Relaxed structures: GaAlO3

Sheets with different numbers of (0001) layers were taken from layered GaAlO3, stacked as in the bulk. Indices refer to the conventional cell of the ordered crystal (R3m). Each sheet stands free in vacuum, and its atoms and in-plane lattice relaxed.

A sheet of GaAlO3 (R3m), 1 layer, relaxed in PBE+D3(BJ) (VASP):
5
Lattice="2.9884 0 0 -1.4942 2.5881 0 0 0 17.3133" pbc="T T F"
O 1.494 0.863 6.487
Al 0 0 7.138
O 0 1.725 8.396
Ga 0 1.725 10.192
O 1.494 0.863 10.939

A sheet of GaAlO3 (R3m), 2 layers, relaxed in PBE+D3(BJ) (VASP):
10
Lattice="2.9935 0 0 -1.4968 2.5925 0 0 0 23.8915" pbc="T T F"
O 1.497 0.864 6.304
Al 0 0 6.96
O 0 1.728 8.205
Ga 0 1.728 10.008
O 1.497 0.864 10.724
O 0 1.728 13.259
Al 1.497 0.864 13.915
O 0 0 15.158
Ga 0 0 16.96
O 0 1.728 17.7

A sheet of GaAlO3 (R3m), 3 layers, relaxed in PBE+D3(BJ) (VASP):
15
Lattice="2.9974 0 0 -1.4987 2.5958 0 0 0 30.4698" pbc="T T F"
O 1.499 0.865 6.197
Al 0 0 6.863
O 0 1.731 8.089
Ga 0 1.731 9.902
O 1.499 0.865 10.586
O 0 1.731 13.067
Al 1.499 0.865 13.745
O 0 0 14.965
Ga 0 0 16.777
O 0 1.731 17.462
O 0 0 19.948
Al 0 1.731 20.626
O 1.499 0.865 21.848
Ga 1.499 0.865 23.66
O 0 0 24.39
